Relaxed structures: ScAl3N4

In ScAl3N4, every Al atom was replaced by Ti or In. Each began in the structure of ScAl3N4, and the atoms and the lattice relaxed within its symmetry.

ScTi3N4 (Pm-3m), held on the lattice of ScAl3N4, relaxed in PBEsol (VASP):
{"group": "Pm-3m", "cell": {"a": 4.188}, "sites": [["N", "1a", 0, 0, 0], ["N", "3c", 0, 0.5, 0.5], ["Sc", "1b", 0.5, 0.5, 0.5], ["Ti", "3d", 0, 0, 0.5]]}
